Relaxed structures: KRbSn2O3

One point defect at a time was put into KRbSn2O3: K vacancy; Rb vacancy; K-on-Rb antisite. The perfect cell has 28 atoms. Its lattice was held, and the atoms relaxed.

A neutral K vacancy in KRbSn2O3 (R-3m), 28-atom cell, relaxed in LDA (VASP):
{"group": "R-3m", "cell": {"a": 11.896, "c": 14.266}, "sites": [["K", "9d", 0, 0.5, 0.5], ["O", "18g", 0, 0.265, 0.5], ["O", "18h", 0.083, 0.166, 0.1616], ["Rb", "3a", 0, 0, 0], ["Rb", "9e", 0, 0.5, 0], ["Sn", "6c", 0, 0, 0.2377], ["Sn", "18h", 0.0044, 0.5022, 0.2411]]}

A neutral Rb vacancy in KRbSn2O3 (R-3m), 28-atom cell, relaxed in LDA (VASP):
{"group": "R-3m", "cell": {"a": 11.896, "c": 14.266}, "sites": [["K", "3b", 0, 0, 0.5], ["K", "9d", 0, 0.5, 0.5], ["O", "18g", 0, 0.2494, 0.5], ["O", "18h", 0.0859, 0.1718, 0.1743], ["Rb", "9e", 0, 0.5, 0], ["Sn", "6c", 0, 0, 0.2396], ["Sn", "18h", 0.0031, 0.5015, 0.7593]]}

A neutral K-on-Rb antisite in KRbSn2O3 (R-3m), 28-atom cell, relaxed in LDA (VASP):
{"group": "R-3m", "cell": {"a": 11.896, "c": 14.266}, "sites": [["K", "3a", 0, 0, 0], ["K", "3b", 0, 0, 0.5], ["K", "9d", 0, 0.5, 0.5], ["O", "18g", 0, 0.2506, 0.5], ["O", "18h", 0.0826, 0.1653, 0.161], ["Rb", "9e", 0, 0.5, 0], ["Sn", "6c", 0, 0, 0.2381], ["Sn", "18h", 0.0017, 0.5008, 0.2439]]}
